Relaxed structures: BiSbTe3

Biaxial strain was applied to a sheet of BiSbTe3 in its plane. Positive strain is tensile. Only the atoms relaxed in the strained cells.

A sheet of BiSbTe3, relaxed in LDA (VASP):
5
Lattice="4.2623 0 0 -2.1311 3.6912 0 0 0 20.426" pbc="T T F"
Te 2.131 1.23 6.515
Bi 0 2.461 8.265
Te 0 0 10.316
Sb 2.131 1.23 12.25
Te 0 2.461 13.919

A sheet of BiSbTe3, +1.5% biaxial strain in its plane, relaxed in LDA (VASP):
5
Lattice="4.3267 0 0 -2.1633 3.747 0 0 0 20.426" pbc="T T F"
Te 2.163 1.249 6.575
Bi 0 2.498 8.295
Te 0 0 10.314
Sb 2.163 1.249 12.22
Te 0 2.498 13.861

A sheet of BiSbTe3, +3% biaxial strain in its plane, relaxed in LDA (VASP):
5
Lattice="4.3906 0 0 -2.1953 3.8024 0 0 0 20.426" pbc="T T F"
Te 2.195 1.267 6.634
Bi 0 2.535 8.323
Te 0 0 10.313
Sb 2.195 1.267 12.192
Te 0 2.535 13.803

A sheet of BiSbTe3, +6% biaxial strain in its plane, relaxed in LDA (VASP):
5
Lattice="4.5185 0 0 -2.2592 3.9131 0 0 0 20.426" pbc="T T F"
Te 2.259 1.304 6.754
Bi 0 2.609 8.381
Te 0 0 10.31
Sb 2.259 1.304 12.134
Te 0 2.609 13.686
